Relaxed structures: Ge2STe

In Ge2STe, every Ge atom was replaced by Cd, Sn or Pb. Each began in the structure of Ge2STe, and the atoms and the lattice relaxed within its symmetry.

Ge2STe (Pm), relaxed in PBE (VASP):
{"group": "Pm", "cell": {"a": 4.381, "b": 4.004, "c": 6.082, "beta": 95.67}, "sites": [["Ge", "1a", 0.0427, 0, 0.034], ["Ge", "1b", 0.5052, 0.5, 0.4536], ["S", "1b", 0.403, 0.5, 0.0541], ["Te", "1a", 0.9651, 0, 0.5003]]}

Sn2STe (Pm), relaxed in PBE (VASP):
{"group": "Pm", "cell": {"a": 4.62, "b": 4.304, "c": 6.462, "beta": 109.4}, "sites": [["S", "1b", 0.3433, 0.5, 0.0617], ["Sn", "1a", 0.9585, 0, 0.0044], ["Sn", "1b", 0.5672, 0.5, 0.4877], ["Te", "1a", 0.0469, 0, 0.4882]]}

Pb2STe (Pm), relaxed in PBE (VASP):
{"group": "Pm", "cell": {"a": 4.621, "b": 4.436, "c": 6.481, "beta": 91.81}, "sites": [["Pb", "1a", 0.0428, 0, 0.0154], ["Pb", "1b", 0.4716, 0.5, 0.4666], ["S", "1b", 0.4336, 0.5, 0.037], ["Te", "1a", 0.968, 0, 0.523]]}

Sn2STe (Pm), held on the lattice of Ge2STe, relaxed in PBE (VASP):
{"group": "Pm", "cell": {"a": 4.378, "b": 4.007, "c": 6.021, "beta": 96.63}, "sites": [["S", "1b", 0.4252, 0.5, 0.0376], ["Sn", "1a", 0.9931, 0, 0.0098], ["Sn", "1b", 0.4972, 0.5, 0.4827], ["Te", "1a", 0.0004, 0, 0.512]]}
